Relaxed structures: ZnTe

Films of ZnTe with (11-20) faces were cut to different thicknesses. Each has the bulk's composition, and bare surfaces. The in-plane lattice was held at the bulk's, and all atoms relaxed.

The (11-20) surface of ZnTe (P6422), 5.0 Å film, relaxed in HSE06:
14
Lattice="9.7297 0 0 0 7.4706 0 0 0 17.2636" pbc="T T F"
Te 4.865 0 6.66
Te 1.382 2.086 7.05
Te 8.348 5.384 7.05
Zn 0 0 7.158
Zn 3.527 1.437 8.412
Zn 6.203 6.034 8.412
Zn 0 3.735 8.632
Te 4.865 3.735 8.632
Zn 6.203 1.437 8.851
Zn 3.527 6.034 8.851
Zn 0 0 10.106
Te 8.348 2.086 10.213
Te 1.382 5.384 10.213
Te 4.865 0 10.604

The (11-20) surface of ZnTe (P6422), 5.0 Å film, relaxed in PBEsol:
14
Lattice="9.5703 0 0 0 7.3848 0 0 0 17.2636" pbc="T T F"
Te 4.785 0 6.675
Te 1.415 2.054 7.12
Te 8.155 5.331 7.12
Zn 0 0 7.277
Zn 3.466 1.384 8.573
Zn 0 3.692 8.632
Te 4.785 3.692 8.632
Zn 6.104 6.001 8.573
Zn 6.104 1.384 8.69
Zn 3.466 6.001 8.69
Zn 0 0 9.986
Te 8.155 2.054 10.144
Te 1.415 5.331 10.144
Te 4.785 0 10.589

The (11-20) surface of ZnTe (P6422), 5.0 Å film, relaxed in r2SCAN:
14
Lattice="9.7175 0 0 0 7.4452 0 0 0 17.2636" pbc="T T F"
Te 4.859 0 6.651
Te 1.391 2.069 7.077
Te 8.327 5.376 7.077
Zn 0 0 7.239
Zn 3.537 1.418 8.428
Zn 6.181 6.027 8.428
Zn 0 3.723 8.632
Te 4.859 3.723 8.632
Zn 6.181 1.418 8.836
Zn 3.537 6.027 8.836
Zn 0 0 10.024
Te 8.327 2.069 10.186
Te 1.391 5.376 10.186
Te 4.859 0 10.613

The (11-20) surface of ZnTe (P6422), 7.1 Å film, relaxed in HSE06:
20
Lattice="9.7297 0 0 0 7.4706 0 0 0 19.3954" pbc="T T F"
Te 4.865 0 6.175
Te 1.606 1.887 7.361
Te 8.123 5.584 7.361
Zn 5.914 1.341 8.046
Zn 3.816 6.13 8.046
Zn 0 0 8.056
Zn 0 3.735 8.27
Te 4.865 3.735 8.896
Zn 2.847 1.868 9.698
Te 8.102 1.868 9.698
Te 1.627 5.603 9.698
Zn 6.883 5.603 9.698
Te 4.865 0 10.5
Zn 0 0 11.126
Zn 5.914 2.394 11.349
Zn 0 3.735 11.339
Zn 3.816 5.076 11.349
Te 1.606 1.848 12.035
Te 8.123 5.622 12.035
Te 4.865 3.735 13.22

The (11-20) surface of ZnTe (P6422), 7.1 Å film, relaxed in PBEsol:
20
Lattice="9.5703 0 0 0 7.3848 0 0 0 19.3954" pbc="T T F"
Te 4.785 0 6.204
Te 1.599 1.851 7.384
Te 7.971 5.534 7.384
Zn 5.83 1.251 8.117
Zn 3.741 6.133 8.117
Zn 0 0 8.16
Zn 0 3.692 8.298
Te 4.785 3.692 8.89
Zn 2.818 1.846 9.698
Te 7.98 1.846 9.698
Te 1.59 5.539 9.698
Zn 6.752 5.539 9.698
Te 4.785 0 10.505
Zn 0 0 11.097
Zn 0 3.692 11.235
Zn 5.83 2.441 11.278
Zn 3.741 4.944 11.278
Te 1.599 1.841 12.012
Te 7.971 5.544 12.012
Te 4.785 3.692 13.191

The (11-20) surface of ZnTe (P6422), 7.1 Å film, relaxed in r2SCAN:
20
Lattice="9.7175 0 0 0 7.4452 0 0 0 19.3954" pbc="T T F"
Te 4.859 0 6.194
Te 1.592 1.878 7.377
Te 8.125 5.567 7.377
Zn 0 0 8.116
Zn 5.907 1.324 8.068
Zn 3.81 6.122 8.068
Zn 0 3.723 8.296
Te 4.859 3.723 8.894
Zn 2.852 1.861 9.698
Te 8.089 1.861 9.698
Te 1.628 5.584 9.698
Zn 6.865 5.584 9.698
Te 4.859 0 10.502
Zn 0 0 11.1
Zn 5.907 2.399 11.327
Zn 0 3.723 11.279
Zn 3.81 5.046 11.327
Te 1.592 1.844 12.018
Te 8.125 5.601 12.018
Te 4.859 3.723 13.201

The (11-20) surface of ZnTe (P6422), 9.2 Å film, relaxed in HSE06:
26
Lattice="9.7297 0 0 0 7.4706 0 0 0 21.5272" pbc="T T F"
Te 4.865 0 6.251
Te 1.621 1.925 7.359
Te 8.108 5.546 7.359
Zn 0 0 7.872
Zn 5.99 1.424 7.996
Zn 3.74 6.047 7.996
Zn 0 3.735 8.346
Te 4.865 3.735 8.721
Zn 3.085 1.923 9.609
Te 8.108 1.856 9.639
Zn 6.645 5.548 9.609
Te 1.622 5.615 9.639
Zn 0 0 10.764
Te 4.865 0 10.764
Te 1.622 1.856 11.888
Zn 6.645 1.923 11.918
Zn 3.085 5.548 11.918
Te 8.108 5.615 11.888
Te 4.865 3.735 12.807
Zn 0 3.735 13.181
Zn 3.74 1.424 13.531
Zn 5.99 6.047 13.531
Zn 0 0 13.656
Te 8.108 1.925 14.169
Te 1.621 5.546 14.169
Te 4.865 0 15.276

The (11-20) surface of ZnTe (P6422), 9.2 Å film, relaxed in PBEsol:
26
Lattice="9.5703 0 0 0 7.3848 0 0 0 21.5272" pbc="T T F"
Te 4.785 0 6.345
Te 1.612 1.879 7.375
Te 7.959 5.506 7.375
Zn 0 0 8.014
Zn 5.903 1.342 8.132
Zn 3.667 6.043 8.132
Zn 0 3.692 8.322
Te 4.785 3.692 8.695
Zn 3.043 1.919 9.604
Zn 6.527 5.466 9.604
Te 7.988 1.874 9.681
Te 1.582 5.511 9.681
Zn 0 0 10.764
Te 4.785 0 10.764
Te 1.582 1.874 11.846
Te 7.988 5.511 11.846
Zn 6.527 1.919 11.923
Zn 3.043 5.466 11.923
Te 4.785 3.692 12.832
Zn 0 3.692 13.205
Zn 3.667 1.342 13.395
Zn 5.903 6.043 13.395
Zn 0 0 13.513
Te 7.959 1.879 14.152
Te 1.612 5.506 14.152
Te 4.785 0 15.182

The (11-20) surface of ZnTe (P6422), 9.2 Å film, relaxed in r2SCAN:
26
Lattice="9.7175 0 0 0 7.4452 0 0 0 21.5272" pbc="T T F"
Te 4.859 0 6.3
Te 1.604 1.912 7.37
Te 8.114 5.533 7.37
Zn 0 0 7.952
Zn 5.99 1.399 8.049
Zn 3.728 6.046 8.049
Zn 0 3.723 8.354
Te 4.859 3.723 8.696
Zn 3.089 1.926 9.596
Zn 6.628 5.519 9.596
Te 8.098 1.861 9.661
Te 1.62 5.584 9.661
Zn 0 0 10.764
Te 4.859 0 10.764
Te 1.62 1.861 11.866
Zn 6.628 1.926 11.931
Zn 3.089 5.519 11.931
Te 8.098 5.584 11.866
Te 4.859 3.723 12.831
Zn 0 3.723 13.173
Zn 3.728 1.399 13.478
Zn 5.99 6.046 13.478
Zn 0 0 13.576
Te 8.114 1.912 14.158
Te 1.604 5.533 14.158
Te 4.859 0 15.227

The (11-20) surface of ZnTe (P6422), 11.4 Å film, relaxed in HSE06:
32
Lattice="9.7297 0 0 0 7.4706 0 0 0 23.659" pbc="T T F"
Te 4.865 0 6.194
Te 1.605 1.919 7.35
Te 8.124 5.551 7.35
Zn 0 0 7.959
Zn 5.982 1.422 7.951
Zn 3.748 6.049 7.951
Zn 0 3.735 8.352
Te 4.865 3.735 8.748
Te 8.088 1.837 9.63
Zn 3.066 1.941 9.575
Zn 6.664 5.53 9.575
Te 1.641 5.634 9.63
Te 4.865 0 10.679
Zn 0 0 10.89
Te 1.611 1.868 11.829
Zn 6.446 1.868 11.829
Zn 3.283 5.603 11.829
Te 8.119 5.603 11.829
Zn 0 3.735 12.769
Te 4.865 3.735 12.98
Te 8.088 1.899 14.029
Te 1.641 5.572 14.029
Zn 3.066 1.795 14.084
Zn 6.664 5.676 14.084
Te 4.865 0 14.911
Zn 0 0 15.306
Zn 5.982 2.314 15.708
Zn 0 3.735 15.7
Zn 3.748 5.157 15.708
Te 1.605 1.816 16.309
Te 8.124 5.655 16.309
Te 4.865 3.735 17.465

The (11-20) surface of ZnTe (P6422), 11.4 Å film, relaxed in PBEsol:
32
Lattice="9.5703 0 0 0 7.3848 0 0 0 23.659" pbc="T T F"
Te 4.785 0 6.263
Te 1.605 1.876 7.391
Te 7.966 5.509 7.391
Zn 0 0 8.09
Zn 5.879 1.364 8.054
Zn 3.691 6.021 8.054
Zn 0 3.692 8.354
Te 4.785 3.692 8.785
Zn 3.024 1.913 9.605
Zn 6.547 5.472 9.605
Te 7.965 1.844 9.657
Te 1.605 5.541 9.657
Te 4.785 0 10.695
Zn 0 0 10.876
Te 1.588 1.846 11.829
Zn 6.358 1.846 11.829
Zn 3.212 5.539 11.829
Te 7.982 5.539 11.829
Zn 0 3.692 12.783
Te 4.785 3.692 12.964
Te 7.965 1.848 14.002
Te 1.605 5.536 14.002
Zn 3.024 1.779 14.054
Zn 6.547 5.606 14.054
Te 4.785 0 14.874
Zn 0 0 15.305
Zn 5.879 2.328 15.605
Zn 0 3.692 15.569
Zn 3.691 5.056 15.605
Te 1.605 1.817 16.268
Te 7.966 5.568 16.268
Te 4.785 3.692 17.396

The (11-20) surface of ZnTe (P6422), 11.4 Å film, relaxed in r2SCAN:
32
Lattice="9.7175 0 0 0 7.4452 0 0 0 23.659" pbc="T T F"
Te 4.859 0 6.229
Te 1.595 1.907 7.372
Te 8.122 5.538 7.372
Zn 0 0 8.027
Zn 5.976 1.406 7.987
Zn 3.741 6.039 7.987
Zn 0 3.723 8.363
Te 4.859 3.723 8.737
Te 8.077 1.838 9.639
Zn 3.068 1.943 9.584
Zn 6.649 5.503 9.584
Te 1.641 5.607 9.639
Te 4.859 0 10.689
Zn 0 0 10.875
Te 1.606 1.861 11.829
Zn 6.44 1.861 11.829
Zn 3.277 5.584 11.829
Te 8.112 5.584 11.829
Zn 0 3.723 12.784
Te 4.859 3.723 12.97
Te 8.077 1.885 14.02
Te 1.641 5.561 14.02
Zn 3.068 1.78 14.075
Zn 6.649 5.665 14.075
Te 4.859 0 14.922
Zn 0 0 15.296
Zn 0 3.723 15.632
Zn 5.976 2.316 15.672
Zn 3.741 5.129 15.672
Te 1.595 1.815 16.287
Te 8.122 5.63 16.287
Te 4.859 3.723 17.43

The (11-20) surface of ZnTe (P6422), 11.4 Å film, relaxed in r2SCAN+rVV10:
32
Lattice="9.6737 0 0 0 7.3989 0 0 0 23.659" pbc="T T F"
Te 4.837 0 6.245
Te 1.597 1.897 7.383
Te 8.077 5.502 7.383
Zn 0 0 8.046
Zn 5.956 1.394 8.006
Zn 3.717 6.005 8.006
Zn 0 3.699 8.384
Te 4.837 3.699 8.763
Zn 3.054 1.922 9.592
Zn 6.619 5.477 9.592
Te 8.046 1.834 9.655
Te 1.628 5.565 9.655
Te 4.837 0 10.692
Zn 0 0 10.882
Te 1.604 1.85 11.829
Zn 6.413 1.85 11.829
Zn 3.26 5.549 11.829
Te 8.07 5.549 11.829
Zn 0 3.699 12.777
Te 4.837 3.699 12.967
Te 8.046 1.865 14.004
Te 1.628 5.534 14.004
Zn 3.054 1.778 14.067
Zn 6.619 5.621 14.067
Te 4.837 0 14.896
Zn 0 0 15.274
Zn 0 3.699 15.613
Zn 5.956 2.306 15.653
Zn 3.717 5.093 15.653
Te 1.597 1.803 16.276
Te 8.077 5.596 16.276
Te 4.837 3.699 17.414
